Crystal record: Y6Sb5Se (C2/m)

The starting structure is a calculated one from the Alexandria database (agm006121041).

How was it computed?
The geometry is from r2SCAN (our DFT code, 500 eV cutoff) under symmetry constraints. Values from PBEsol (our DFT code) and the machine-learned potential MACE-MPA-0 follow a separate relaxation.

Computing times, on virtual CPUs of a shared AMD EPYC server
Method | k-points | One run
r2SCAN (our DFT code) | 5×5×4 | 93 s on 1 CPU
r2SCAN (VASP) | 5×5×4 | not given
PBEsol (our DFT code) | 5×5×4 | 56 s on 1 CPU
r2SCAN+SOC (our DFT code) | 5×5×4 | 61 s on 4 CPUs
HSE06 (our DFT code) | 5×5×4 | 1.9 min on 8 CPUs
HSE03 (our DFT code) | 5×5×4 | 67 s on 8 CPUs
MACE-MPA-0 | n/a | under 1 s on 1 CPU
One run is the wall time to compute the 12-atom cell from scratch, at fixed geometry with those k-points, plus any analysis of its bands, orbitals and charges, which differs between methods.

The density of states is a broadened average over interpolated bands, and can be 20% or more from the value at the Fermi level itself.

Where are the atoms?
The crystal is monoclinic, C2/m (No. 12), with a = 7.529 Å, b = 13.018 Å, c = 7.521 Å, β = 109.5°. Its sites are Se 2d (0, 1/2, 1/2); Y 4i (0.746, 0, 0.250), 8j (0.253, 0.1648, 0.252); Sb 2a (0, 0, 0), 4g (0, 0.3320, 0), 4h (0, 0.1664, 1/2).

What does the calculation predict?
Property | r2SCAN | PBEsol | MACE-MPA-0
Formation energy (eV/atom) | −1.536 | −1.329 | −1.287
Volume per atom (Å³) | 28.95 | 27.70 | 29.17
Bulk modulus (GPa) | n/a | 68 | 59
Density of states within 0.4 eV of E_F (states/eV per atom) | 0.19 | 0.21 | n/a
Shear modulus (GPa) | n/a | 41 | 37
Debye temperature from elasticity (K) | n/a | 282 | 270
Highest phonon at Γ (cm⁻¹) | n/a | 186 | 166

It has no band gap in r2SCAN, and the states at the Fermi level are mainly Y d. It has none in HSE06 or HSE03 either.

What is known of its stability?
At 0 K, PBEsol finds no imaginary vibration at the zone centre.